Relaxed structures: Cd4SnS3Te2

One point defect at a time was put into Cd4SnS3Te2: Cd vacancy (site 2 of 4); Cd vacancy (site 4 of 4); Te vacancy (next to 3 Cd and 3 Sn). The perfect cell has 30 atoms. Its lattice was held, and the atoms relaxed.

Cd4SnS3Te2 (Cm), relaxed in r2SCAN:
{"group": "Cm", "cell": {"a": 7.076, "b": 4.085, "c": 16.809, "beta": 98.07}, "sites": [["Cd", "2a", 0.1015, 0.5, 0.8046], ["Cd", "2a", 0.1954, 0, 0.586], ["Cd", "2a", 0.3024, 0.5, 0.4068], ["Cd", "2a", 0.4948, 0.5, 0.9846], ["S", "2a", 0.106, 0, 0.318], ["S", "2a", 0.2998, 0, 0.9001], ["S", "2a", 0.4992, 0, 0.4964], ["Sn", "2a", 0.4057, 0, 0.2173], ["Te", "2a", 0.1997, 0.5, 0.0992], ["Te", "2a", 0.3991, 0.5, 0.6975]]}

Cd4SnS3Te2 (Cm), relaxed in PBEsol:
{"group": "Cm", "cell": {"a": 6.98, "b": 4.03, "c": 16.659, "beta": 98.03}, "sites": [["Cd", "2a", 0.0052, 0, 0.0156], ["Cd", "2a", 0.1977, 0, 0.593], ["Cd", "2a", 0.3049, 0.5, 0.4144], ["Cd", "2a", 0.3981, 0, 0.1945], ["S", "2a", 0.0016, 0.5, 0.5044], ["S", "2a", 0.1999, 0.5, 0.0997], ["S", "2a", 0.3941, 0.5, 0.6822], ["Sn", "2a", 0.0939, 0.5, 0.7821], ["Te", "2a", 0.1009, 0, 0.3028], ["Te", "2a", 0.3002, 0, 0.901]]}

A neutral Cd vacancy (site 2 of 4) in Cd4SnS3Te2 (Cm), 30-atom cell, relaxed in r2SCAN:
29
Lattice="-6.128 -3.538 0 0 -7.076 0 2.0427 1.1793 16.643" pbc="T T T"
Te -2.074 -5.911 1.703
Te -4.08 -2.356 1.698
Te -0.028 -2.379 1.703
Sn -4.012 -4.691 3.618
Sn 0.059 -4.667 3.618
Sn -2.064 -1.192 3.669
S -4.007 -7.241 5.131
S -2.147 -3.387 5.131
S -0.243 -0.14 5.324
Cd -4.086 -2.359 6.916
Cd -1.961 -6.039 6.983
Cd -0.082 -2.217 6.983
S -3.926 -4.822 8.093
S -0.011 -4.527 8.093
S -2.207 -1.274 8.335
Cd -4.173 -7.087 9.74
Cd -2.096 -3.608 9.74
Te -4.277 -2.469 11.48
Te -2.146 -5.935 11.66
Te -0.085 -2.429 11.66
Cd -2.332 -1.346 13.222
Cd -4.157 -4.766 13.335
Cd -0.078 -4.755 13.335
S 0.298 0.172 15.001
S -3.839 -6.964 15.059
S -1.822 -3.381 15.059
Cd -1.887 -5.836 16.353
Cd -3.946 -2.278 16.396
Cd 0.13 -2.255 16.353

A neutral Cd vacancy (site 2 of 4) in Cd4SnS3Te2 (Cm), 30-atom cell, relaxed in PBEsol:
29
Lattice="-6.0446 -3.4899 0 0 -6.9797 0 2.0149 1.1633 16.4955" pbc="T T T"
Te -2.031 -5.81 1.647
Te -0.003 -2.344 1.647
Te -4.013 -2.317 1.666
Sn -3.987 -4.664 3.607
Sn 0.013 -4.611 3.607
Sn -2.029 -1.171 3.617
S -4.061 -7.015 5.13
S -2.061 -3.499 5.13
S -0.041 -0.024 5.306
Cd -4.102 -2.368 6.845
Cd -1.936 -5.875 6.86
Cd -0.011 -2.229 6.86
S -3.872 -4.761 8.1
S -0.014 -4.463 8.1
S -2.18 -1.259 8.128
Cd -4.052 -6.982 9.632
Cd -2.028 -3.508 9.632
Te -4.241 -2.448 11.351
Te -2.071 -5.855 11.558
Te -0.061 -2.356 11.558
Cd -2.302 -1.329 13.123
Cd -4.035 -4.677 13.276
Cd -0.023 -4.645 13.276
S -3.865 -6.917 14.893
S -1.878 -3.378 14.893
S 0.237 0.137 14.865
Cd -1.92 -5.794 16.222
Cd 0.067 -2.255 16.222
Cd -3.946 -2.278 16.287

A neutral Cd vacancy (site 4 of 4) in Cd4SnS3Te2 (Cm), 30-atom cell, relaxed in r2SCAN:
29
Lattice="-6.128 -3.538 0 0 -7.076 0 2.0427 1.1793 16.643" pbc="T T T"
Te -2.017 -5.91 1.737
Te -4.104 -2.369 1.734
Te 0.002 -2.33 1.737
Sn -4.05 -4.743 3.548
Sn -0.004 -4.674 3.548
Sn -2.065 -1.192 3.55
S -4.082 -7.049 5.261
S -2.018 -3.549 5.261
S -0.02 -0.012 5.29
Cd -2.026 -5.905 6.745
Cd -4.099 -2.367 6.722
Cd 0.001 -2.34 6.745
S -4.076 -4.653 8.218
S 0.06 -4.742 8.218
S -2.111 -1.219 8.215
Cd -4.085 -7.072 9.729
Cd -2.039 -3.539 9.729
Cd -0.001 0 9.73
Te -2.043 -5.899 11.45
Te -0.002 -2.358 11.45
Te -4.088 -2.36 11.918
Cd -4.087 -4.704 13.541
Cd 0.011 -4.726 13.541
Cd -2.056 -1.187 13.536
S -4.092 -6.824 14.963
S -1.828 -3.67 14.963
S -0.223 -0.128 14.962
Cd -2.046 -5.903 16.35
Cd -0.007 -2.359 16.35

A neutral Cd vacancy (site 4 of 4) in Cd4SnS3Te2 (Cm), 30-atom cell, relaxed in PBEsol:
29
Lattice="-6.0446 -3.4899 0 0 -6.9797 0 2.0149 1.1633 16.4955" pbc="T T T"
Te -1.981 -5.836 1.691
Te -4.061 -2.344 1.688
Te 0 -2.287 1.691
Sn -3.991 -4.678 3.524
Sn -0.003 -4.607 3.524
Sn -2.045 -1.181 3.525
S -4.029 -6.96 5.225
S -1.997 -3.499 5.225
S -0.016 -0.009 5.24
Cd -1.998 -5.825 6.678
Cd -4.045 -2.335 6.654
Cd 0.001 -2.307 6.678
S 0.052 -4.673 8.148
S -4.021 -4.598 8.148
S -2.072 -1.196 8.145
Cd -4.029 -6.985 9.634
Cd -2.019 -3.487 9.634
Cd 0.005 0.003 9.631
Te -2.014 -5.818 11.371
Te -0.001 -2.325 11.371
Te -4.032 -2.328 11.777
Cd 0.009 -4.66 13.436
Cd -4.031 -4.641 13.436
Cd -2.027 -1.17 13.433
S -4.034 -6.763 14.828
S -1.83 -3.602 14.828
S -0.19 -0.11 14.827
Cd -2.017 -5.82 16.232
Cd -0.004 -2.326 16.232

A neutral Te vacancy (next to 3 Cd and 3 Sn) in Cd4SnS3Te2 (Cm), 30-atom cell, relaxed in r2SCAN:
29
Lattice="-6.128 -3.538 0 0 -7.076 0 2.0427 1.1793 16.643" pbc="T T T"
Te -2.054 -5.896 1.646
Te -4.091 -2.368 1.646
Sn -4.264 -4.821 3.653
Sn 0.014 -4.488 3.662
Sn -1.837 -1.282 3.662
S -3.759 -7.287 5.135
S -0.02 -6.688 5.135
S -2.383 -3.734 5.15
Cd -2.052 -5.897 6.796
Cd -4.09 -2.367 6.796
Cd -0.007 -2.363 6.873
S -4.106 -4.729 8.236
S -0.001 -4.708 8.231
S -2.035 -1.185 8.231
Cd -4.106 -7.082 9.789
Cd -2.038 -3.535 9.794
Cd -0.016 -0.015 9.789
Te -4.101 -9.442 11.603
Te -2.057 -5.906 11.603
Te -0.009 -2.364 11.656
Cd -2.073 -8.26 13.376
Cd -4.078 -4.713 13.397
Cd -0.019 -4.741 13.376
S -2.105 -3.574 15.032
S -4.042 -6.956 15.058
S 0.126 -0.023 15.058
Cd -4.069 -9.307 16.369
Cd -1.924 -5.947 16.369
Cd -0.084 -2.407 16.361

A neutral Te vacancy (next to 3 Cd and 3 Sn) in Cd4SnS3Te2 (Cm), 30-atom cell, relaxed in PBEsol:
29
Lattice="-6.0446 -3.4899 0 0 -6.9797 0 2.0149 1.1633 16.4955" pbc="T T T"
Te -2.013 -5.811 1.635
Te -4.024 -2.327 1.635
Sn -4.236 -4.772 3.618
Sn 0.007 -4.398 3.615
Sn -1.791 -1.284 3.615
S -3.747 -7.147 5.121
S -0.004 -6.651 5.121
S -2.294 -3.651 5.131
Cd -2.019 -5.818 6.744
Cd -4.033 -2.329 6.744
Cd -0.007 -2.331 6.76
S -4.065 -4.674 8.155
S -0.004 -4.626 8.151
S -1.994 -1.18 8.151
Cd -4.067 -6.971 9.695
Cd -1.992 -3.476 9.694
Cd -0.011 -0.037 9.695
Te -2.025 -5.822 11.467
Te -4.04 -2.333 11.467
Te -0.014 -2.334 11.604
Cd -2.06 -8.13 13.277
Cd -0.011 -4.699 13.277
Cd -4.009 -4.641 13.274
S -3.99 -6.881 14.912
S -2.097 -3.537 14.911
S 0.106 -0.016 14.912
Cd -4.019 -9.201 16.235
Cd -1.918 -5.86 16.235
Cd -0.075 -2.37 16.21
